Relaxed structures: LaAg2Al2

A uniaxial stress strained LaAg2Al2 along [110]. Positive strain is tensile. Indices refer to the conventional cell of the ordered crystal (I4/mmm). The atoms and the rest of the lattice relaxed, so that the only stress is the imposed one.

LaAg2Al2 (I4/mmm), relaxed in vdW-DF3-opt2 (Quantum ESPRESSO):
{"group": "I4/mmm", "cell": {"a": 4.523, "c": 10.399}, "sites": [["Ag", "4d", 0, 0.5, 0.25], ["Al", "4e", 0, 0, 0.3777], ["La", "2a", 0, 0, 0]]}

LaAg2Al2 (I4/mmm), relaxed in r2SCAN+D3(BJ)+SOC (our DFT code):
{"group": "I4/mmm", "cell": {"a": 4.499, "c": 10.419}, "sites": [["Ag", "4d", 0, 0.5, 0.25], ["Al", "4e", 0, 0, 0.3777], ["La", "2a", 0, 0, 0]]}

LaAg2Al2 (I4/mmm), relaxed in rev-vdW-DF2 (CP2K):
{"group": "I4/mmm", "cell": {"a": 4.551, "c": 10.485}, "sites": [["Ag", "4d", 0, 0.5, 0.25], ["Al", "4e", 0, 0, 0.3789], ["La", "2a", 0, 0, 0]]}

LaAg2Al2 (I4/mmm), +1% uniaxial strain along [110], relaxed in r2SCAN (our DFT code):
{"group": "Fmmm", "cell": {"a": 6.394, "b": 6.475, "c": 10.424}, "sites": [["Ag", "8f", 0.25, 0.25, 0.25], ["Al", "8i", 0, 0, 0.377], ["La", "4a", 0, 0, 0]]}

LaAg2Al2 (I4/mmm), +1% uniaxial strain along [110], relaxed in PBEsol (our DFT code):
{"group": "Fmmm", "cell": {"a": 6.326, "b": 6.405, "c": 10.345}, "sites": [["Ag", "8f", 0.25, 0.25, 0.25], ["Al", "8i", 0, 0, 0.3767], ["La", "4a", 0, 0, 0]]}

LaAg2Al2 (I4/mmm), +1% uniaxial strain along [110], relaxed in LDA (VASP):
{"group": "Fmmm", "cell": {"a": 6.278, "b": 6.358, "c": 10.223}, "sites": [["Ag", "8f", 0.25, 0.25, 0.25], ["Al", "8i", 0, 0, 0.3761], ["La", "4a", 0, 0, 0]]}

LaAg2Al2 (I4/mmm), +1% uniaxial strain along [110], relaxed in r2SCAN+D3(BJ)+SOC (our DFT code):
{"group": "Fmmm", "cell": {"a": 6.347, "b": 6.427, "c": 10.375}, "sites": [["Ag", "8f", 0.25, 0.25, 0.25], ["Al", "8i", 0, 0, 0.3772], ["La", "4a", 0, 0, 0]]}

LaAg2Al2 (I4/mmm), +1% uniaxial strain along [110], relaxed in HSE06 (our DFT code):
{"group": "Fmmm", "cell": {"a": 6.439, "b": 6.518, "c": 10.349}, "sites": [["Ag", "8f", 0.25, 0.25, 0.25], ["Al", "8i", 0, 0, 0.3767], ["La", "4a", 0, 0, 0]]}

LaAg2Al2 (I4/mmm), +2% uniaxial strain along [110], relaxed in r2SCAN (our DFT code):
{"group": "Fmmm", "cell": {"a": 6.377, "b": 6.539, "c": 10.381}, "sites": [["Ag", "8f", 0.25, 0.25, 0.25], ["Al", "8i", 0, 0, 0.3765], ["La", "4a", 0, 0, 0]]}

LaAg2Al2 (I4/mmm), +2% uniaxial strain along [110], relaxed in PBEsol (our DFT code):
{"group": "Fmmm", "cell": {"a": 6.311, "b": 6.468, "c": 10.298}, "sites": [["Ag", "8f", 0.25, 0.25, 0.25], ["Al", "8i", 0, 0, 0.3762], ["La", "4a", 0, 0, 0]]}

LaAg2Al2 (I4/mmm), +2% uniaxial strain along [110], relaxed in LDA (VASP):
{"group": "Fmmm", "cell": {"a": 6.261, "b": 6.421, "c": 10.179}, "sites": [["Ag", "8f", 0.25, 0.25, 0.25], ["Al", "8i", 0, 0, 0.3756], ["La", "4a", 0, 0, 0]]}

LaAg2Al2 (I4/mmm), +2% uniaxial strain along [110], relaxed in r2SCAN+D3(BJ)+SOC (our DFT code):
{"group": "Fmmm", "cell": {"a": 6.332, "b": 6.49, "c": 10.33}, "sites": [["Ag", "8f", 0.25, 0.25, 0.25], ["Al", "8i", 0, 0, 0.3768], ["La", "4a", 0, 0, 0]]}

LaAg2Al2 (I4/mmm), +2% uniaxial strain along [110], relaxed in HSE06 (our DFT code):
{"group": "Fmmm", "cell": {"a": 6.427, "b": 6.583, "c": 10.303}, "sites": [["Ag", "8f", 0.25, 0.25, 0.25], ["Al", "8i", 0, 0, 0.3762], ["La", "4a", 0, 0, 0]]}

LaAg2Al2 (I4/mmm), +3% uniaxial strain along [110], relaxed in r2SCAN (our DFT code):
{"group": "Fmmm", "cell": {"a": 6.362, "b": 6.603, "c": 10.337}, "sites": [["Ag", "8f", 0.25, 0.25, 0.25], ["Al", "8i", 0, 0, 0.376], ["La", "4a", 0, 0, 0]]}

LaAg2Al2 (I4/mmm), +3% uniaxial strain along [110], relaxed in PBEsol (our DFT code):
{"group": "Fmmm", "cell": {"a": 6.297, "b": 6.531, "c": 10.251}, "sites": [["Ag", "8f", 0.25, 0.25, 0.25], ["Al", "8i", 0, 0, 0.3757], ["La", "4a", 0, 0, 0]]}

LaAg2Al2 (I4/mmm), +3% uniaxial strain along [110], relaxed in LDA (VASP):
{"group": "Fmmm", "cell": {"a": 6.246, "b": 6.484, "c": 10.134}, "sites": [["Ag", "8f", 0.25, 0.25, 0.25], ["Al", "8i", 0, 0, 0.3751], ["La", "4a", 0, 0, 0]]}

LaAg2Al2 (I4/mmm), +3% uniaxial strain along [110], relaxed in vdW-DF3-opt2 (Quantum ESPRESSO):
{"group": "Fmmm", "cell": {"a": 6.352, "b": 6.589, "c": 10.261}, "sites": [["Ag", "8f", 0.25, 0.25, 0.25], ["Al", "8i", 0, 0, 0.3762], ["La", "4a", 0, 0, 0]]}

LaAg2Al2 (I4/mmm), +3% uniaxial strain along [110], relaxed in r2SCAN+D3(BJ)+SOC (our DFT code):
{"group": "Fmmm", "cell": {"a": 6.318, "b": 6.554, "c": 10.284}, "sites": [["Ag", "8f", 0.25, 0.25, 0.25], ["Al", "8i", 0, 0, 0.3762], ["La", "4a", 0, 0, 0]]}

LaAg2Al2 (I4/mmm), +3% uniaxial strain along [110], relaxed in HSE06 (our DFT code):
{"group": "Fmmm", "cell": {"a": 6.415, "b": 6.647, "c": 10.256}, "sites": [["Ag", "8f", 0.25, 0.25, 0.25], ["Al", "8i", 0, 0, 0.3757], ["La", "4a", 0, 0, 0]]}

LaAg2Al2 (I4/mmm), +3% uniaxial strain along [110], relaxed in rev-vdW-DF2 (CP2K):
{"group": "Fmmm", "cell": {"a": 6.394, "b": 6.628, "c": 10.344}, "sites": [["Ag", "8f", 0.25, 0.25, 0.25], ["Al", "8i", 0, 0, 0.3773], ["La", "4a", 0, 0, 0]]}

LaAg2Al2 (I4/mmm), +3% uniaxial strain along [110], other dimensions held, relaxed in r2SCAN (our DFT code):
{"group": "Fmmm", "cell": {"a": 6.411, "b": 6.603, "c": 10.467}, "sites": [["Ag", "8f", 0.25, 0.25, 0.25], ["Al", "8i", 0, 0, 0.3763], ["La", "4a", 0, 0, 0]]}

LaAg2Al2 (I4/mmm), +3% uniaxial strain along [110], other dimensions held, relaxed in PBEsol (our DFT code):
{"group": "Fmmm", "cell": {"a": 6.341, "b": 6.531, "c": 10.393}, "sites": [["Ag", "8f", 0.25, 0.25, 0.25], ["Al", "8i", 0, 0, 0.376], ["La", "4a", 0, 0, 0]]}

LaAg2Al2 (I4/mmm), +3% uniaxial strain along [110], other dimensions held, relaxed in LDA (VASP):
{"group": "Fmmm", "cell": {"a": 6.295, "b": 6.484, "c": 10.268}, "sites": [["Ag", "8f", 0.25, 0.25, 0.25], ["Al", "8i", 0, 0, 0.3753], ["La", "4a", 0, 0, 0]]}

LaAg2Al2 (I4/mmm), +3% uniaxial strain along [110], other dimensions held, relaxed in r2SCAN+D3(BJ)+SOC (our DFT code):
{"group": "Fmmm", "cell": {"a": 6.363, "b": 6.554, "c": 10.42}, "sites": [["Ag", "8f", 0.25, 0.25, 0.25], ["Al", "8i", 0, 0, 0.3766], ["La", "4a", 0, 0, 0]]}

LaAg2Al2 (I4/mmm), +3% uniaxial strain along [110], other dimensions held, relaxed in HSE06 (our DFT code):
{"group": "Fmmm", "cell": {"a": 6.454, "b": 6.647, "c": 10.391}, "sites": [["Ag", "8f", 0.25, 0.25, 0.25], ["Al", "8i", 0, 0, 0.3762], ["La", "4a", 0, 0, 0]]}
